Computed properties of YMnIr2Al (I-4m2)

YMnIr2Al was built from YTiIr2Al (I-4m2) by replacing Ti by Mn.

The geometry is from r2SCAN (our DFT code, 500 eV cutoff) under symmetry constraints. Values from the hybrid HSE06 (our DFT code) and PBEsol (our DFT code) follow a separate relaxation.

Computing times, on virtual CPUs of a shared AMD EPYC server
Method | k-points | One run
r2SCAN (our DFT code) | 10×10×10 | 2.1 min on 1 CPU
PBEsol (our DFT code) | 10×10×10 | 79 s on 1 CPU
r2SCAN+SOC (VASP) | 10×10×10 | not given
r2SCAN+rVV10 (our DFT code) | 10×10×10 | 97 s on 1 CPU
HSEsol (our DFT code) | 8×8×8 | 2.8 min on 8 CPUs
HSE06 (our DFT code) | 8×8×8 | 74 s on 8 CPUs
One run is the wall time to compute the 5-atom cell from scratch, at fixed geometry with those k-points, plus any analysis of its bands, orbitals and charges, which differs between methods.

r2SCAN tends to overstate a metal's moments. The formation energy's elemental references include antiferromagnetic fcc Mn. HSE06 tends to make a metal's bands too wide and its moments too large, so a GGA is often nearer to measurement. The density of states is a broadened average over interpolated bands, and can be 20% or more from the value at the Fermi level itself. Bulk YMnIr2Al was computed with parallel spins. At its relaxed geometry under PBEsol, the lower of two antiparallel starts ends about 170 meV per magnetic atom lower, so the moment, gap and stability given are not the ground state's. That test may not hold for r2SCAN, which finds much larger moments.

The crystal is tetragonal (I-4m2). Its primitive cell in JSON:
{"lattice_angstrom": [[0.0, -3.9772, 0.0], [-3.9772, 0.0, 0.0], [1.9886, -1.9886, -5.6802]], "species": ["Al", "Mn", "Y", "Ir", "Ir"], "fractional": [[0.75, 0.75, 0.5], [0.25, 0.25, 0.5], [0.0, 0.0, 0.0], [0.3879, 0.6121, 0.2242], [0.6121, 0.3879, 0.7758]]}

At 0 K, r2SCAN finds no imaginary vibration at the zone centre.

Property | r2SCAN | HSE06 | PBEsol
Formation energy (eV/atom) | −0.759 | −0.738 | −0.539
Spin moment per atom (μB) | 0.79 | 0.85 | 0.69
Volume per atom (Å³) | 17.97 | 18.13 | 17.38
Bulk modulus (GPa) | n/a | n/a | 146
Density of states at E_F (states/eV per atom) | 0.52 | 0.40 | 0.85

It has no band gap in r2SCAN. It has none in HSEsol or HSE06 either.